Relaxed structures: MgCdSn4O6

Biaxial strain was applied to MgCdSn4O6 in the (001) plane. Positive strain is tensile. Indices refer to the conventional cell of the ordered crystal (Pm). The atoms and the rest of the lattice relaxed, so that the only stress is the imposed one.

MgCdSn4O6 (Pm), unstable to distortion according to a learned potential, relaxed in rev-vdW-DF2 (VASP):
{"group": "Pm", "cell": {"a": 5.768, "b": 4.021, "c": 9.348, "beta": 91.81}, "sites": [["Cd", "1a", 0.2719, 0, 0.8742], ["Mg", "1b", 0.6445, 0.5, 0.3231], ["O", "1a", 0.2982, 0, 0.6372], ["O", "1a", 0.7087, 0, 0.344], ["O", "1a", 0.9342, 0, 0.9946], ["O", "1b", 0.1143, 0.5, 0.8204], ["O", "1b", 0.5159, 0.5, 0.5144], ["O", "1b", 0.8719, 0.5, 0.1687], ["Sn", "1a", 0.0278, 0, 0.2221], ["Sn", "1a", 0.6601, 0, 0.5839], ["Sn", "1b", 0.1547, 0.5, 0.5796], ["Sn", "1b", 0.7977, 0.5, 0.9377]]}

MgCdSn4O6 (Pm), -2% biaxial strain in the (001) plane, relaxed in r2SCAN+D3(BJ) (VASP):
{"group": "Pm", "cell": {"a": 5.552, "b": 3.887, "c": 9.51, "beta": 91.74}, "sites": [["Cd", "1a", 0.295, 0, 0.8754], ["Mg", "1b", 0.6321, 0.5, 0.3205], ["O", "1a", 0.2978, 0, 0.6421], ["O", "1a", 0.7161, 0, 0.3455], ["O", "1a", 0.9445, 0, 0.997], ["O", "1b", 0.1064, 0.5, 0.8184], ["O", "1b", 0.5076, 0.5, 0.509], ["O", "1b", 0.8644, 0.5, 0.1671], ["Sn", "1a", 0.0329, 0, 0.2207], ["Sn", "1a", 0.6629, 0, 0.5787], ["Sn", "1b", 0.1425, 0.5, 0.5852], ["Sn", "1b", 0.7979, 0.5, 0.9405]]}

MgCdSn4O6 (Pm), -2% biaxial strain in the (001) plane, relaxed in rev-vdW-DF2 (VASP):
{"group": "Pm", "cell": {"a": 5.65, "b": 3.94, "c": 9.6, "beta": 92.59}, "sites": [["Cd", "1a", 0.2856, 0, 0.8737], ["Mg", "1b", 0.6346, 0.5, 0.321], ["O", "1a", 0.3008, 0, 0.6423], ["O", "1a", 0.7121, 0, 0.3448], ["O", "1a", 0.9488, 0, 0.9977], ["O", "1b", 0.1083, 0.5, 0.8187], ["O", "1b", 0.5088, 0.5, 0.5082], ["O", "1b", 0.8615, 0.5, 0.1678], ["Sn", "1a", 0.0305, 0, 0.2232], ["Sn", "1a", 0.6633, 0, 0.5796], ["Sn", "1b", 0.1466, 0.5, 0.583], ["Sn", "1b", 0.7993, 0.5, 0.94]]}

MgCdSn4O6 (Pm), -1% biaxial strain in the (001) plane, relaxed in r2SCAN+D3(BJ) (VASP):
{"group": "Pm", "cell": {"a": 5.608, "b": 3.927, "c": 9.372, "beta": 91.44}, "sites": [["Cd", "1a", 0.2882, 0, 0.8761], ["Mg", "1b", 0.6383, 0.5, 0.3218], ["O", "1a", 0.296, 0, 0.6393], ["O", "1a", 0.7147, 0, 0.3451], ["O", "1a", 0.9365, 0, 0.9952], ["O", "1b", 0.1089, 0.5, 0.8191], ["O", "1b", 0.5112, 0.5, 0.5122], ["O", "1b", 0.8703, 0.5, 0.1675], ["Sn", "1a", 0.0322, 0, 0.2201], ["Sn", "1a", 0.6611, 0, 0.5812], ["Sn", "1b", 0.1461, 0.5, 0.5832], ["Sn", "1b", 0.7965, 0.5, 0.9392]]}

MgCdSn4O6 (Pm), -1% biaxial strain in the (001) plane, relaxed in rev-vdW-DF2 (VASP):
{"group": "Pm", "cell": {"a": 5.707, "b": 3.98, "c": 9.466, "beta": 92.25}, "sites": [["Cd", "1a", 0.279, 0, 0.874], ["Mg", "1b", 0.6396, 0.5, 0.3221], ["O", "1a", 0.2993, 0, 0.6396], ["O", "1a", 0.71, 0, 0.3444], ["O", "1a", 0.9412, 0, 0.996], ["O", "1b", 0.1115, 0.5, 0.8195], ["O", "1b", 0.5127, 0.5, 0.5115], ["O", "1b", 0.8667, 0.5, 0.1682], ["Sn", "1a", 0.0292, 0, 0.2228], ["Sn", "1a", 0.6619, 0, 0.5819], ["Sn", "1b", 0.1506, 0.5, 0.5812], ["Sn", "1b", 0.7983, 0.5, 0.9387]]}

MgCdSn4O6 (Pm), +1% biaxial strain in the (001) plane, relaxed in r2SCAN+D3(BJ) (VASP):
{"group": "Pm", "cell": {"a": 5.726, "b": 4.006, "c": 9.144, "beta": 90.69}, "sites": [["Cd", "1a", 0.2732, 0, 0.8774], ["Mg", "1b", 0.6505, 0.5, 0.3241], ["O", "1a", 0.2945, 0, 0.6352], ["O", "1a", 0.7141, 0, 0.3445], ["O", "1a", 0.9217, 0, 0.9923], ["O", "1b", 0.1123, 0.5, 0.8207], ["O", "1b", 0.5171, 0.5, 0.5176], ["O", "1b", 0.8806, 0.5, 0.1676], ["Sn", "1a", 0.0303, 0, 0.2178], ["Sn", "1a", 0.6575, 0, 0.5855], ["Sn", "1b", 0.1542, 0.5, 0.5802], ["Sn", "1b", 0.794, 0.5, 0.9371]]}

MgCdSn4O6 (Pm), +1% biaxial strain in the (001) plane, relaxed in rev-vdW-DF2 (VASP):
{"group": "Pm", "cell": {"a": 5.825, "b": 4.06, "c": 9.252, "beta": 91.36}, "sites": [["Cd", "1a", 0.2648, 0, 0.8741], ["Mg", "1b", 0.6488, 0.5, 0.324], ["O", "1a", 0.2979, 0, 0.6351], ["O", "1a", 0.7078, 0, 0.3436], ["O", "1a", 0.928, 0, 0.9935], ["O", "1b", 0.1164, 0.5, 0.8212], ["O", "1b", 0.5189, 0.5, 0.5169], ["O", "1b", 0.8763, 0.5, 0.169], ["Sn", "1a", 0.0263, 0, 0.2213], ["Sn", "1a", 0.6586, 0, 0.5855], ["Sn", "1b", 0.159, 0.5, 0.5784], ["Sn", "1b", 0.7973, 0.5, 0.9371]]}

MgCdSn4O6 (Pm), +2% biaxial strain in the (001) plane, relaxed in r2SCAN+D3(BJ) (VASP):
{"group": "Pm", "cell": {"a": 5.781, "b": 4.046, "c": 9.057, "beta": 90.28}, "sites": [["Cd", "1a", 0.2662, 0, 0.8773], ["Mg", "1b", 0.6554, 0.5, 0.3253], ["O", "1a", 0.2942, 0, 0.6332], ["O", "1a", 0.7138, 0, 0.3444], ["O", "1a", 0.9165, 0, 0.9915], ["O", "1b", 0.1136, 0.5, 0.8213], ["O", "1b", 0.5193, 0.5, 0.5198], ["O", "1b", 0.8848, 0.5, 0.1678], ["Sn", "1a", 0.029, 0, 0.2169], ["Sn", "1a", 0.6555, 0, 0.5871], ["Sn", "1b", 0.1581, 0.5, 0.5789], ["Sn", "1b", 0.7937, 0.5, 0.9367]]}

MgCdSn4O6 (Pm), +2% biaxial strain in the (001) plane, relaxed in rev-vdW-DF2 (VASP):
{"group": "Pm", "cell": {"a": 5.881, "b": 4.1, "c": 9.17, "beta": 90.92}, "sites": [["Cd", "1a", 0.2588, 0, 0.8739], ["Mg", "1b", 0.6513, 0.5, 0.3243], ["O", "1a", 0.2975, 0, 0.6333], ["O", "1a", 0.7063, 0, 0.343], ["O", "1a", 0.9239, 0, 0.9929], ["O", "1b", 0.1191, 0.5, 0.8222], ["O", "1b", 0.5206, 0.5, 0.5188], ["O", "1b", 0.8802, 0.5, 0.1696], ["Sn", "1a", 0.0249, 0, 0.221], ["Sn", "1a", 0.6564, 0, 0.5864], ["Sn", "1b", 0.1627, 0.5, 0.5776], ["Sn", "1b", 0.7983, 0.5, 0.937]]}

MgCdSn4O6 (Pm), +2% biaxial strain in the (001) plane, other dimensions held, relaxed in r2SCAN+D3(BJ) (VASP):
{"group": "Pm", "cell": {"a": 5.782, "b": 4.046, "c": 9.247, "beta": 91.13}, "sites": [["Cd", "1a", 0.266, 0, 0.8734], ["Mg", "1b", 0.6521, 0.5, 0.3257], ["O", "1a", 0.2976, 0, 0.6349], ["O", "1a", 0.7112, 0, 0.3447], ["O", "1a", 0.9276, 0, 0.9939], ["O", "1b", 0.1139, 0.5, 0.8207], ["O", "1b", 0.5173, 0.5, 0.5166], ["O", "1b", 0.8756, 0.5, 0.1685], ["Sn", "1a", 0.0247, 0, 0.2193], ["Sn", "1a", 0.6565, 0, 0.5837], ["Sn", "1b", 0.1586, 0.5, 0.5803], ["Sn", "1b", 0.7989, 0.5, 0.9384]]}

MgCdSn4O6 (Pm), +2% biaxial strain in the (001) plane, other dimensions held, relaxed in rev-vdW-DF2 (VASP):
{"group": "Pm", "cell": {"a": 5.883, "b": 4.1, "c": 9.35, "beta": 91.84}, "sites": [["Cd", "1a", 0.2578, 0, 0.8704], ["Mg", "1b", 0.649, 0.5, 0.3248], ["O", "1a", 0.3015, 0, 0.6351], ["O", "1a", 0.7035, 0, 0.3432], ["O", "1a", 0.9342, 0, 0.9955], ["O", "1b", 0.119, 0.5, 0.8214], ["O", "1b", 0.5191, 0.5, 0.5157], ["O", "1b", 0.8715, 0.5, 0.1701], ["Sn", "1a", 0.0203, 0, 0.2232], ["Sn", "1a", 0.6576, 0, 0.5832], ["Sn", "1b", 0.1638, 0.5, 0.5788], ["Sn", "1b", 0.8027, 0.5, 0.9386]]}
